Relaxed structures: YbSi

One point defect at a time was put into YbSi: Yb vacancy; O interstitial. The perfect cell has 32 atoms. Its lattice was held, and the atoms relaxed.

YbSi (Cmcm), relaxed in r2SCAN (VASP):
{"group": "Cmcm", "cell": {"a": 4.492, "b": 10.541, "c": 3.87}, "sites": [["Si", "4c", 0, 0.4306, 0.75], ["Yb", "4c", 0, 0.1377, 0.75]]}

A neutral Yb vacancy in YbSi (Cmcm), 32-atom cell, relaxed in r2SCAN (VASP):
{"group": "Fmm2", "cell": {"a": 8.984, "b": 15.478, "c": 21.081}, "sites": [["Si", "4a", 0, 0, 0.2178], ["Si", "4a", 0, 0, 0.7231], ["Si", "8b", 0.25, 0.25, 0.4731], ["Si", "8c", 0, 0.1244, 0.6534], ["Si", "8c", 0, 0.1266, 0.1511], ["Si", "8c", 0, 0.2495, 0.7218], ["Si", "8d", 0.2458, 0, 0.9716], ["Si", "16e", 0.2466, 0.1259, 0.904], ["Yb", "4a", 0, 0, 0.8699], ["Yb", "8b", 0.25, 0.25, 0.1189], ["Yb", "8c", 0, 0.1205, 0.5029], ["Yb", "8c", 0, 0.1259, 0.0065], ["Yb", "8c", 0, 0.2484, 0.3688], ["Yb", "8d", 0.2494, 0, 0.6185], ["Yb", "16e", 0.244, 0.1226, 0.258]]}

A neutral Yb vacancy in YbSi (Cmcm), 32-atom cell, relaxed in PBEsol (VASP):
{"group": "Fmm2", "cell": {"a": 8.852, "b": 15.333, "c": 21.062}, "sites": [["Si", "4a", 0, 0, 0.2185], ["Si", "4a", 0, 0, 0.7231], ["Si", "8b", 0.25, 0.25, 0.473], ["Si", "8c", 0, 0.1245, 0.6531], ["Si", "8c", 0, 0.1266, 0.1513], ["Si", "8c", 0, 0.2493, 0.7221], ["Si", "8d", 0.2451, 0, 0.9717], ["Si", "16e", 0.2468, 0.1257, 0.9037], ["Yb", "4a", 0, 0, 0.8691], ["Yb", "8b", 0.25, 0.25, 0.118], ["Yb", "8c", 0, 0.121, 0.504], ["Yb", "8c", 0, 0.1261, 0.0072], ["Yb", "8c", 0, 0.2489, 0.3683], ["Yb", "8d", 0.2493, 0, 0.6176], ["Yb", "16e", 0.2448, 0.1229, 0.2586]]}

A neutral O interstitial in YbSi (Cmcm), 32-atom cell, relaxed in r2SCAN (VASP):
{"group": "Fmm2", "cell": {"a": 8.984, "b": 15.478, "c": 21.081}, "sites": [["O", "4a", 0, 0, 0.9308], ["Si", "4a", 0, 0, 0.2796], ["Si", "4a", 0, 0, 0.7754], ["Si", "8b", 0.25, 0.25, 0.0274], ["Si", "8c", 0, 0.1244, 0.3473], ["Si", "8c", 0, 0.1319, 0.8411], ["Si", "8c", 0, 0.2446, 0.2733], ["Si", "8d", 0.234, 0, 0.5336], ["Si", "16e", 0.2487, 0.1261, 0.5981], ["Yb", "4a", 0, 0, 0.133], ["Yb", "4a", 0, 0, 0.6343], ["Yb", "8b", 0.25, 0.25, 0.3802], ["Yb", "8c", 0, 0.1133, 0.9891], ["Yb", "8c", 0, 0.1258, 0.4934], ["Yb", "8c", 0, 0.2476, 0.1299], ["Yb", "8d", 0.2207, 0, 0.8869], ["Yb", "16e", 0.2496, 0.1243, 0.7438]]}

A neutral O interstitial in YbSi (Cmcm), 32-atom cell, relaxed in PBEsol (VASP):
{"group": "Fmm2", "cell": {"a": 8.852, "b": 15.333, "c": 21.062}, "sites": [["O", "4a", 0, 0, 0.9292], ["Si", "4a", 0, 0, 0.2796], ["Si", "4a", 0, 0, 0.776], ["Si", "8b", 0.25, 0.25, 0.027], ["Si", "8c", 0, 0.1246, 0.3477], ["Si", "8c", 0, 0.131, 0.8423], ["Si", "8c", 0, 0.245, 0.2736], ["Si", "8d", 0.2345, 0, 0.5328], ["Si", "16e", 0.2482, 0.1262, 0.5981], ["Yb", "4a", 0, 0, 0.1334], ["Yb", "4a", 0, 0, 0.635], ["Yb", "8b", 0.25, 0.25, 0.381], ["Yb", "8c", 0, 0.1139, 0.9887], ["Yb", "8c", 0, 0.1262, 0.4928], ["Yb", "8c", 0, 0.2477, 0.1308], ["Yb", "8d", 0.2259, 0, 0.8866], ["Yb", "16e", 0.2492, 0.1245, 0.7432]]}
